Relaxed structures: Ba2AuSe

In Ba2AuSe, one Se atom in 8 was replaced by Cl or I. All runs used one cell of 32 atoms, in which the atoms and the lattice relaxed.

Ba2AuSe (Cmcm), relaxed in r2SCAN:
{"group": "Cmcm", "cell": {"a": 4.586, "b": 25.976, "c": 4.787}, "sites": [["Au", "4c", 0, 0.463, 0.75], ["Ba", "4c", 0, 0.0634, 0.75], ["Ba", "4c", 0, 0.3149, 0.75], ["Se", "4c", 0, 0.189, 0.75]]}

Ba2AuSe (Cmcm), relaxed in PBEsol:
{"group": "Cmcm", "cell": {"a": 4.509, "b": 25.684, "c": 4.701}, "sites": [["Au", "4c", 0, 0.4651, 0.75], ["Ba", "4c", 0, 0.0643, 0.75], ["Ba", "4c", 0, 0.3144, 0.75], ["Se", "4c", 0, 0.1893, 0.75]]}

Ba2AuSe (Cmcm), relaxed in HSE06:
{"group": "Cmcm", "cell": {"a": 4.598, "b": 26.19, "c": 4.791}, "sites": [["Au", "4c", 0, 0.4647, 0.75], ["Ba", "4c", 0, 0.0645, 0.75], ["Ba", "4c", 0, 0.3139, 0.75], ["Se", "4c", 0, 0.1894, 0.75]]}

Cl substituting for Se in Ba2AuSe (Cmcm), 1 in 8, relaxed in r2SCAN:
32
Lattice="0 0 9.64 9.0957 0.0004 -4.82 2.2745 12.8865 -4.82" pbc="T T T"
Se 9.13 4.867 -6.025
Ba 9.092 8.145 -6.025
Au 9.083 11.859 -6.025
Ba 6.854 4.732 -3.67
Au 6.811 1.07 -3.61
Se 6.808 7.984 -3.595
Ba 2.269 11.27 -3.617
Ba 6.827 11.28 -3.613
Ba 4.552 1.575 -1.205
Ba 9.08 1.576 -1.205
Cl 4.548 4.934 -1.205
Se 9.062 4.862 -1.205
Ba 9.101 8.139 -1.205
Ba 4.547 8.249 -1.205
Au 4.545 11.835 -1.205
Au 9.098 11.858 -1.205
Au 2.285 1.058 1.199
Au 6.811 1.07 1.2
Se 2.289 7.979 1.186
Se 6.808 7.984 1.185
Ba 2.269 11.27 1.207
Ba 6.827 11.28 1.203
Ba 2.242 4.727 1.259
Ba 6.854 4.732 1.26
Ba 4.546 1.607 3.615
Ba 9.109 1.583 3.615
Se 4.548 4.883 3.615
Ba 4.549 8.147 3.615
Au 4.562 11.872 3.615
Au 2.285 1.058 6.031
Ba 2.242 4.727 5.971
Se 2.289 7.979 6.044

Cl substituting for Se in Ba2AuSe (Cmcm), 1 in 8, relaxed in PBEsol:
32
Lattice="0 0 9.389 8.9782 0.0004 -4.6945 2.2451 12.8014 -4.6945" pbc="T T T"
Se 9.002 4.842 -5.868
Ba 8.971 8.05 -5.868
Au 8.963 11.914 -5.868
Ba 6.76 4.736 -3.562
Au 6.722 0.929 -3.517
Se 6.722 7.926 -3.502
Ba 2.241 11.147 -3.524
Ba 6.737 11.148 -3.518
Ba 4.49 1.637 -1.174
Ba 8.973 1.627 -1.174
Se 8.957 4.839 -1.174
Cl 4.489 4.903 -1.174
Ba 8.985 8.045 -1.174
Ba 4.488 8.135 -1.174
Au 4.489 11.879 -1.174
Au 8.978 11.923 -1.174
Au 2.256 0.915 1.172
Au 6.722 0.929 1.169
Ba 2.22 4.738 1.214
Ba 6.76 4.736 1.214
Se 2.256 7.928 1.157
Se 6.722 7.926 1.155
Ba 2.241 11.147 1.177
Ba 6.737 11.148 1.171
Ba 4.484 1.649 3.521
Ba 8.988 1.633 3.521
Se 4.489 4.851 3.521
Ba 4.49 8.049 3.521
Au 4.506 11.918 3.521
Ba 2.22 4.738 5.828
Au 2.256 0.915 5.87
Se 2.256 7.928 5.885

Cl substituting for Se in Ba2AuSe (Cmcm), 1 in 8, relaxed in HSE06:
32
Lattice="0 0 9.6207 9.1533 0.0001 -4.8104 2.2884 13.0073 -4.8104" pbc="T T T"
Se 9.188 4.929 -6.013
Ba 9.153 8.19 -6.013
Au 9.142 12.062 -6.013
Ba 6.902 4.803 -3.668
Au 6.858 0.995 -3.603
Se 6.851 8.046 -3.59
Ba 2.283 11.335 -3.608
Ba 6.87 11.346 -3.604
Ba 4.579 1.621 -1.203
Ba 9.142 1.632 -1.203
Se 9.118 4.925 -1.203
Cl 4.577 5.014 -1.203
Ba 9.156 8.188 -1.203
Ba 4.575 8.304 -1.203
Au 4.576 12.013 -1.203
Au 9.154 12.054 -1.203
Au 2.296 0.979 1.202
Au 6.858 0.995 1.198
Se 2.302 8.04 1.185
Se 6.851 8.046 1.185
Ba 2.283 11.335 1.203
Ba 6.87 11.346 1.199
Ba 2.25 4.8 1.263
Ba 6.902 4.803 1.263
Ba 9.165 1.636 3.608
Ba 4.575 1.662 3.608
Se 4.576 4.943 3.608
Ba 4.577 8.191 3.608
Au 4.588 12.068 3.608
Au 2.296 0.979 6.013
Ba 2.25 4.8 5.953
Se 2.302 8.04 6.03

I substituting for Se in Ba2AuSe (Cmcm), 1 in 8, relaxed in r2SCAN:
32
Lattice="0 0 9.7345 9.1393 0.0008 -4.8673 2.2859 12.9019 -4.8673" pbc="T T T"
Se 9.242 4.875 -6.084
Ba 9.155 8.168 -6.084
Au 9.144 11.78 -6.084
Ba 6.948 4.741 -3.794
Au 6.854 1.066 -3.689
Ba 2.267 11.302 -3.677
Se 6.842 8.007 -3.634
Ba 6.875 11.287 -3.643
Ba 4.582 1.421 -1.217
Ba 9.052 1.556 -1.217
I 4.568 4.948 -1.217
Se 9.041 4.865 -1.217
Ba 9.121 8.153 -1.217
Ba 4.555 8.444 -1.217
Au 4.555 11.92 -1.217
Au 9.141 11.914 -1.217
Au 2.29 1.031 1.249
Se 2.292 8.011 1.216
Se 6.842 8.007 1.2
Ba 2.267 11.302 1.244
Ba 6.875 11.287 1.21
Au 6.854 1.066 1.255
Ba 2.193 4.738 1.362
Ba 6.948 4.741 1.36
Ba 4.57 1.602 3.65
Ba 9.225 1.58 3.65
Se 4.57 4.881 3.65
Ba 4.575 8.161 3.65
Au 4.586 11.808 3.65
Ba 2.193 4.738 5.939
Au 2.29 1.031 6.052
Se 2.292 8.011 6.085

I substituting for Se in Ba2AuSe (Cmcm), 1 in 8, relaxed in PBEsol:
32
Lattice="0 0 9.4679 9.0289 0.0003 -4.734 2.2576 12.8273 -4.734" pbc="T T T"
Se 9.124 4.853 -5.917
Ba 9.043 8.077 -5.917
Au 9.034 11.892 -5.917
Ba 6.857 4.753 -3.676
Au 6.771 0.912 -3.56
Ba 2.24 11.182 -3.572
Ba 6.79 11.17 -3.551
Se 6.762 7.957 -3.541
Ba 4.521 1.51 -1.183
Ba 8.99 1.611 -1.183
Se 8.937 4.844 -1.183
I 4.514 4.954 -1.183
Ba 9.013 8.063 -1.183
Ba 4.508 8.359 -1.183
Au 4.507 11.908 -1.183
Au 9.027 11.948 -1.183
Au 2.26 0.876 1.195
Au 6.771 0.912 1.193
Se 2.264 7.964 1.18
Se 6.762 7.957 1.174
Ba 2.24 11.182 1.205
Ba 6.79 11.17 1.184
Ba 2.172 4.758 1.309
Ba 6.857 4.753 1.309
Ba 4.509 1.634 3.55
Ba 9.073 1.626 3.55
Se 4.514 4.848 3.55
Ba 4.516 8.062 3.55
Au 4.522 11.903 3.55
Ba 2.172 4.758 5.792
Au 2.26 0.876 5.906
Se 2.264 7.964 5.921

I substituting for Se in Ba2AuSe (Cmcm), 1 in 8, relaxed in HSE06:
32
Lattice="0 0 9.7102 9.1982 -0.0007 -4.8551 2.2985 13.0125 -4.8551" pbc="T T T"
Se 9.294 4.936 -6.069
Ba 9.218 8.219 -6.069
Au 9.203 11.966 -6.069
Ba 6.993 4.81 -3.786
Au 6.899 0.997 -3.671
Ba 2.278 11.36 -3.666
Se 6.886 8.062 -3.63
Ba 6.92 11.344 -3.634
Ba 4.618 1.475 -1.214
Ba 9.128 1.605 -1.214
Se 9.105 4.92 -1.214
I 4.597 5.012 -1.214
Ba 9.173 8.191 -1.214
Ba 4.585 8.494 -1.214
Au 4.585 12.052 -1.214
Au 9.198 12.088 -1.214
Au 2.303 0.952 1.236
Au 6.899 0.997 1.243
Se 2.304 8.067 1.216
Se 6.886 8.062 1.203
Ba 6.92 11.344 1.206
Ba 2.278 11.36 1.239
Ba 2.205 4.811 1.358
Ba 6.993 4.81 1.358
Ba 4.594 1.648 3.641
Ba 9.265 1.634 3.641
Se 4.597 4.934 3.641
Ba 4.602 8.202 3.641
Au 4.61 12.004 3.641
Ba 2.205 4.811 5.925
Au 2.303 0.952 6.047
Se 2.304 8.067 6.067
